Relaxed structures: CsRbK2OI2

In CsRbK2OI2, every Cs atom was replaced by Li or Na. Each began in the structure of CsRbK2OI2, and the atoms and the lattice relaxed within its symmetry.

CsRbK2OI2 (I4mm), relaxed in PBEsol (VASP) (doubtful: two programs disagree under PBEsol):
{"group": "I4mm", "cell": {"a": 5.371, "c": 18.295}, "sites": [["Cs", "2a", 0, 0, 0.9985], ["I", "2a", 0, 0, 0.2141], ["I", "2a", 0, 0, 0.4874], ["K", "4b", 0, 0.5, 0.3488], ["O", "2a", 0, 0, 0.8481], ["Rb", "2a", 0, 0, 0.7021]]}

CsRbK2OI2 (I4mm), relaxed in r2SCAN (VASP) (doubtful: two programs disagree under PBEsol):
{"group": "I4mm", "cell": {"a": 5.43, "c": 18.509}, "sites": [["Cs", "2a", 0, 0, 0.9986], ["I", "2a", 0, 0, 0.2144], ["I", "2a", 0, 0, 0.4873], ["K", "4b", 0, 0.5, 0.3488], ["O", "2a", 0, 0, 0.8477], ["Rb", "2a", 0, 0, 0.7024]]}

CsRbK2OI2 (I4mm), relaxed in SCAN+rVV10 (VASP):
{"group": "I4mm", "cell": {"a": 5.375, "c": 18.249}, "sites": [["Cs", "2a", 0, 0, 0.9997], ["I", "2a", 0, 0, 0.2145], ["I", "2a", 0, 0, 0.4878], ["K", "4b", 0, 0.5, 0.3488], ["O", "2a", 0, 0, 0.8475], ["Rb", "2a", 0, 0, 0.7007]]}

CsRbK2OI2 (I4mm), relaxed in rSCAN (VASP):
{"group": "I4mm", "cell": {"a": 5.426, "c": 18.527}, "sites": [["Cs", "2a", 0, 0, 0.9982], ["I", "2a", 0, 0, 0.2146], ["I", "2a", 0, 0, 0.4869], ["K", "4b", 0, 0.5, 0.3488], ["O", "2a", 0, 0, 0.8477], ["Rb", "2a", 0, 0, 0.7029]]}

CsRbK2OI2 (I4mm), relaxed in LDA (SIESTA):
{"group": "I4mm", "cell": {"a": 5.235, "c": 17.739}, "sites": [["Cs", "2a", 0, 0, 0], ["I", "2a", 0, 0, 0.2145], ["I", "2a", 0, 0, 0.4874], ["K", "4b", 0, 0.5, 0.3489], ["O", "2a", 0, 0, 0.8482], ["Rb", "2a", 0, 0, 0.6998]]}

LiRbK2OI2 (I4mm), unstable to distortion according to a learned potential, relaxed in PBEsol (VASP):
{"group": "I4mm", "cell": {"a": 5.277, "c": 16.761}, "sites": [["I", "2a", 0, 0, 0.2016], ["I", "2a", 0, 0, 0.493], ["K", "4b", 0, 0.5, 0.3568], ["Li", "2a", 0, 0, 0.9715], ["O", "2a", 0, 0, 0.8673], ["Rb", "2a", 0, 0, 0.7009]]}

LiRbK2OI2 (I4mm), unstable to distortion according to a learned potential, relaxed in r2SCAN (VASP):
{"group": "I4mm", "cell": {"a": 5.321, "c": 17.061}, "sites": [["I", "2a", 0, 0, 0.2045], ["I", "2a", 0, 0, 0.4932], ["K", "4b", 0, 0.5, 0.3564], ["Li", "2a", 0, 0, 0.969], ["O", "2a", 0, 0, 0.867], ["Rb", "2a", 0, 0, 0.7013]]}

LiRbK2OI2 (I4mm), unstable to distortion according to a learned potential, relaxed in SCAN+rVV10 (VASP):
{"group": "I4mm", "cell": {"a": 5.275, "c": 16.644}, "sites": [["I", "2a", 0, 0, 0.1988], ["I", "2a", 0, 0, 0.4928], ["K", "4b", 0, 0.5, 0.3563], ["Li", "2a", 0, 0, 0.9736], ["O", "2a", 0, 0, 0.8688], ["Rb", "2a", 0, 0, 0.7012]]}

LiRbK2OI2 (I4mm), unstable to distortion according to a learned potential, relaxed in rSCAN (VASP):
{"group": "I4mm", "cell": {"a": 5.316, "c": 17.247}, "sites": [["I", "2a", 0, 0, 0.2085], ["I", "2a", 0, 0, 0.4934], ["K", "4b", 0, 0.5, 0.3564], ["Li", "2a", 0, 0, 0.966], ["O", "2a", 0, 0, 0.8656], ["Rb", "2a", 0, 0, 0.7017]]}

LiRbK2OI2 (I4mm), unstable to distortion according to a learned potential, relaxed in LDA (SIESTA):
{"group": "I4mm", "cell": {"a": 5.135, "c": 16.068}, "sites": [["I", "2a", 0, 0, 0.1921], ["I", "2a", 0, 0, 0.4926], ["K", "4b", 0, 0.5, 0.356], ["Li", "2a", 0, 0, 0.9799], ["O", "2a", 0, 0, 0.8695], ["Rb", "2a", 0, 0, 0.7017]]}

NaRbK2OI2 (I4mm), relaxed in PBEsol (VASP):
{"group": "I4mm", "cell": {"a": 5.263, "c": 16.92}, "sites": [["I", "2a", 0, 0, 0.1947], ["I", "2a", 0, 0, 0.4929], ["K", "4b", 0, 0.5, 0.3546], ["Na", "2a", 0, 0, 0.9909], ["O", "2a", 0, 0, 0.8597], ["Rb", "2a", 0, 0, 0.7004]]}

NaRbK2OI2 (I4mm), relaxed in r2SCAN (VASP):
{"group": "I4mm", "cell": {"a": 5.301, "c": 17.064}, "sites": [["I", "2a", 0, 0, 0.1942], ["I", "2a", 0, 0, 0.4928], ["K", "4b", 0, 0.5, 0.3543], ["Na", "2a", 0, 0, 0.9906], ["O", "2a", 0, 0, 0.8608], ["Rb", "2a", 0, 0, 0.7008]]}

NaRbK2OI2 (I4mm), relaxed in SCAN+rVV10 (VASP):
{"group": "I4mm", "cell": {"a": 5.244, "c": 16.913}, "sites": [["I", "2a", 0, 0, 0.1939], ["I", "2a", 0, 0, 0.493], ["K", "4b", 0, 0.5, 0.354], ["Na", "2a", 0, 0, 0.9915], ["O", "2a", 0, 0, 0.8609], ["Rb", "2a", 0, 0, 0.7004]]}

NaRbK2OI2 (I4mm), relaxed in rSCAN (VASP):
{"group": "I4mm", "cell": {"a": 5.295, "c": 17.17}, "sites": [["I", "2a", 0, 0, 0.1968], ["I", "2a", 0, 0, 0.4932], ["K", "4b", 0, 0.5, 0.3543], ["Na", "2a", 0, 0, 0.9881], ["O", "2a", 0, 0, 0.8599], ["Rb", "2a", 0, 0, 0.7013]]}

NaRbK2OI2 (I4mm), relaxed in LDA (SIESTA):
{"group": "I4mm", "cell": {"a": 5.119, "c": 16.558}, "sites": [["I", "2a", 0, 0, 0.1945], ["I", "2a", 0, 0, 0.4931], ["K", "4b", 0, 0.5, 0.3538], ["Na", "2a", 0, 0, 0.9926], ["O", "2a", 0, 0, 0.8597], ["Rb", "2a", 0, 0, 0.7003]]}
